Orthorhombic PdAu2In3 from first principles

The starting structure is that of AuIn2 (Fm-3m), with 1/4 of the In replaced by Pd in one ordered arrangement.

Method
Structure relaxed by r2SCAN in the program VASP. Relaxed separately: PBEsol (VASP) and the machine-learned potential PET-OMAD-S.

Computing times, on virtual CPUs of a shared server
Method | k-points | One run
r2SCAN (VASP) | 4×4×9 | not given
r2SCAN (GPAW) | 4×4×9 | 17 min on 8 CPUs
PBEsol (VASP) | 4×4×9 | not given
PET-OMAD-S | n/a | under 1 s on 1 CPU
One run is the wall time to compute the 12-atom cell from scratch, at fixed geometry with those k-points, plus any analysis of its bands, orbitals and charges, which differs between methods.

The density of states is a broadened average over interpolated bands, and can be 20% or more from the value at the Fermi level itself. The k-mesh alone can make changes of about 3% in the density of states, so its trend here is hardly resolved.

Structure
The crystal is orthorhombic (Cmmm). Its primitive cell in fractional coordinates:
a, b, c = 8.668, 8.668, 3.789 Å; α, β, γ = 90°, 90°, 113.4°
Pd 0.1474 0.8526 0.5
Pd 0.8526 0.1474 0.5
In 0.3381 0.1171 0
In 0.1171 0.3381 0
In 0.8829 0.6619 0
In 0.6619 0.8829 0
In 0.3501 0.6499 0.5
In 0.6499 0.3501 0.5
Au 0 0 0
Au 0.5 0.5 0
Au 0 0.5 0.5
Au 0.5 0 0.5

Properties
Method | Formation energy (eV/atom) | Volume per atom (Å³) | Bulk modulus (GPa) | Density of states within 0.4 eV of E_F (states/eV per atom)
r2SCAN | −0.265 | 21.77 | n/a | 0.35
PBEsol | −0.206 | 21.04 | n/a | 0.37
PET-OMAD-S | −0.206 | 20.47 | 72 | n/a

It has no band gap in r2SCAN. With 6×6×12 k-points in place of 4×4×9, r2SCAN gives a density of states within 0.4 eV of E_F of 0.38 states/eV per atom.

Stability
At 0 K, PET-OMAD-S finds a vibration that is very soft or unstable.